Relaxed structures: AlF3

Shear strain was applied to AlF3 between [1-100] and [11-20]. The strain is the decrease of the right angle between them, in hundredths of a radian. Only the atoms relaxed in the strained cells.

AlF3 (R-3c), relaxed in optB88-vdW (SIESTA):
{"group": "R-3c", "cell": {"a": 4.781, "c": 12.73}, "sites": [["Al", "6b", 0, 0, 0], ["F", "18e", 0, 0.3804, 0.25]]}

AlF3 (R-3c), +0.75% shear strain between [1-100] and [11-20], relaxed in PBEsol (VASP):
{"group": "P-1", "cell": {"a": 4.93, "b": 4.946, "c": 5.049, "alpha": 60.81, "beta": 60.85, "gamma": 60.32}, "sites": [["Al", "1a", 0, 0, 0], ["Al", "1h", 0.5, 0.5, 0.5], ["F", "2i", 0.1727, 0.327, 0.7494], ["F", "2i", 0.2516, 0.8263, 0.2489], ["F", "2i", 0.3259, 0.7508, 0.7494]]}

AlF3 (R-3c), +0.75% shear strain between [1-100] and [11-20], relaxed in LDA (GPAW):
{"group": "P-1", "cell": {"a": 4.753, "b": 4.769, "c": 4.975, "alpha": 61.5, "beta": 61.53, "gamma": 60.32}, "sites": [["Al", "1a", 0, 0, 0], ["Al", "1h", 0.5, 0.5, 0.5], ["F", "2i", 0.1432, 0.3565, 0.7499], ["F", "2i", 0.2512, 0.8558, 0.2495], ["F", "2i", 0.3558, 0.7507, 0.7496]]}

AlF3 (R-3c), +0.75% shear strain between [1-100] and [11-20], relaxed in optB88-vdW (SIESTA):
{"group": "P-1", "cell": {"a": 4.765, "b": 4.781, "c": 5.057, "alpha": 61.93, "beta": 61.96, "gamma": 60.32}, "sites": [["Al", "1a", 0, 0, 0], ["Al", "1h", 0.5, 0.5, 0.5], ["F", "2i", 0.1301, 0.3695, 0.75], ["F", "2i", 0.2507, 0.8693, 0.2501], ["F", "2i", 0.3695, 0.7504, 0.75]]}

AlF3 (R-3c), +1.5% shear strain between [1-100] and [11-20], relaxed in PBEsol (VASP):
{"group": "P-1", "cell": {"a": 4.914, "b": 4.946, "c": 5.044, "alpha": 60.92, "beta": 60.99, "gamma": 60.65}, "sites": [["Al", "1a", 0, 0, 0], ["Al", "1h", 0.5, 0.5, 0.5], ["F", "2i", 0.172, 0.3275, 0.7489], ["F", "2i", 0.2532, 0.8261, 0.2478], ["F", "2i", 0.3252, 0.7516, 0.7489]]}

AlF3 (R-3c), +1.5% shear strain between [1-100] and [11-20], relaxed in LDA (GPAW):
{"group": "P-1", "cell": {"a": 4.738, "b": 4.769, "c": 4.97, "alpha": 61.6, "beta": 61.67, "gamma": 60.65}, "sites": [["Al", "1a", 0, 0, 0], ["Al", "1h", 0.5, 0.5, 0.5], ["F", "2i", 0.1427, 0.3566, 0.7494], ["F", "2i", 0.2525, 0.8556, 0.249], ["F", "2i", 0.3552, 0.7512, 0.7496]]}

AlF3 (R-3c), +1.5% shear strain between [1-100] and [11-20], relaxed in optB88-vdW (SIESTA):
{"group": "P-1", "cell": {"a": 4.75, "b": 4.781, "c": 5.053, "alpha": 62.03, "beta": 62.1, "gamma": 60.65}, "sites": [["Al", "1a", 0, 0, 0], ["Al", "1h", 0.5, 0.5, 0.5], ["F", "2i", 0.1298, 0.3694, 0.7495], ["F", "2i", 0.2515, 0.8695, 0.25], ["F", "2i", 0.3692, 0.7504, 0.7504]]}

AlF3 (R-3c), +2.25% shear strain between [1-100] and [11-20], relaxed in PBEsol (VASP):
{"group": "P-1", "cell": {"a": 4.898, "b": 4.946, "c": 5.038, "alpha": 61.02, "beta": 61.13, "gamma": 60.97}, "sites": [["Al", "1a", 0, 0, 0], ["Al", "1h", 0.5, 0.5, 0.5], ["F", "2i", 0.171, 0.3282, 0.748], ["F", "2i", 0.2554, 0.826, 0.2461], ["F", "2i", 0.3242, 0.7526, 0.7482]]}

AlF3 (R-3c), +2.25% shear strain between [1-100] and [11-20], relaxed in LDA (GPAW):
{"group": "P-1", "cell": {"a": 4.722, "b": 4.769, "c": 4.965, "alpha": 61.7, "beta": 61.81, "gamma": 60.97}, "sites": [["Al", "1a", 0, 0, 0], ["Al", "1h", 0.5, 0.5, 0.5], ["F", "2i", 0.1421, 0.3568, 0.7495], ["F", "2i", 0.254, 0.8547, 0.2483], ["F", "2i", 0.3544, 0.7524, 0.7487]]}

AlF3 (R-3c), +2.25% shear strain between [1-100] and [11-20], relaxed in optB88-vdW (SIESTA):
{"group": "P-1", "cell": {"a": 4.734, "b": 4.781, "c": 5.048, "alpha": 62.13, "beta": 62.24, "gamma": 60.97}, "sites": [["Al", "1a", 0, 0, 0], ["Al", "1h", 0.5, 0.5, 0.5], ["F", "2i", 0.1292, 0.3697, 0.7502], ["F", "2i", 0.2524, 0.8687, 0.2499], ["F", "2i", 0.3692, 0.7516, 0.7496]]}
